Relaxed structures: W2O3I4

In W2O3I4, a fraction x of the I atoms was replaced by Br. Every composition used one cell of 18 atoms with 8 of these sites, and the atoms and the lattice relaxed.

W2O3I4 (C2/m), relaxed in rev-vdW-DF2 (VASP):
{"group": "C2/m", "cell": {"a": 15.126, "b": 7.538, "c": 9.374, "beta": 119.11}, "sites": [["I", "4i", 0.0673, 0.5, 0.2217], ["I", "4i", 0.0842, 0, 0.2738], ["I", "8j", 0.1499, 0.2521, 0.6662], ["O", "4i", 0.2338, 0.5, 0.0001], ["O", "8j", 0.1232, 0.2156, 0.9987], ["W", "4e", 0.25, 0.25, 0], ["W", "4g", 0, 0.2047, 0]]}

W4O6I5Br3 (P1), relaxed in rev-vdW-DF2 (VASP):
18
Lattice="7.5587 -3.7397 -0.2344 7.5635 3.7471 -0.1269 -4.6579 0.1156 8.048" pbc="T T T"
O 11.097 0.005 -0.255
W 7.559 -2.186 -0.198
O 9.422 -2.112 -0.243
O 5.691 -2.116 -0.119
W 3.779 -1.869 -0.096
O 4.022 0.007 -0.097
W 3.78 1.875 -0.05
O 5.7 2.116 -0.09
Br 7.61 -0.017 1.442
I 0.078 -0.054 2.252
Br 3.796 -1.883 2.413
I 3.876 1.826 2.675
I 6.613 -1.675 5.029
Br 6.665 2.016 5.312
I 10.387 0.164 5.479
I 2.842 0.13 6.025
O 4.772 2.234 7.845
W 2.903 2.298 7.892

W2O3I2Br2 (P1), relaxed in rev-vdW-DF2 (VASP):
18
Lattice="7.5585 -3.7311 -0.1158 7.5562 3.7278 -0.1919 -4.6277 -0.0833 7.9666" pbc="T T T"
W 7.558 2.193 -0.171
O 5.698 -2.122 -0.088
W 3.779 -1.867 -0.05
W 3.78 1.863 -0.082
O 5.691 2.128 -0.096
Br 7.606 0.016 1.441
I 0.084 0.054 2.247
Br 3.767 1.872 2.425
I 3.851 -1.856 2.673
I 6.641 1.705 4.991
Br 6.707 -1.964 5.255
Br 10.419 -0.115 5.641
I 2.868 -0.08 5.944
O 6.444 -0.087 7.74
W 2.93 -2.262 7.816
O 4.797 -2.206 7.767
O 4.791 2.041 7.752
O -0.585 -0.09 7.879

W2O3IBr3 (Cm), relaxed in rev-vdW-DF2 (VASP):
{"group": "Cm", "cell": {"a": 15.11, "b": 7.446, "c": 9.023, "beta": 122.71}, "sites": [["Br", "2a", 0.0684, 0.5, 0.2102], ["Br", "2a", 0.413, 0.5, 0.7337], ["Br", "4b", 0.1441, 0.2559, 0.6708], ["Br", "4b", 0.3562, 0.2488, 0.3315], ["I", "2a", 0.097, 0, 0.296], ["I", "2a", 0.4201, 0, 0.7535], ["O", "2a", 0.2322, 0.5, 0.0009], ["O", "2a", 0.2673, 0, 0.9975], ["O", "4b", 0.1232, 0.2146, 0.9992], ["O", "4b", 0.3774, 0.2854, 0.0022], ["W", "4b", 0.2506, 0.2501, 0.0017], ["W", "4b", 0.4996, 0.293, 0.9988]]}

W2O3Br4 (C2/m), relaxed in rev-vdW-DF2 (VASP):
{"group": "C2/m", "cell": {"a": 15.112, "b": 7.4, "c": 8.809, "beta": 122.93}, "sites": [["Br", "4i", 0.0726, 0.5, 0.2228], ["Br", "4i", 0.0896, 0, 0.2728], ["Br", "8j", 0.1457, 0.2537, 0.6613], ["O", "4i", 0.2318, 0.5, 0.0013], ["O", "8j", 0.1217, 0.2152, 0.9955], ["W", "4e", 0.25, 0.25, 0], ["W", "4g", 0, 0.2095, 0]]}
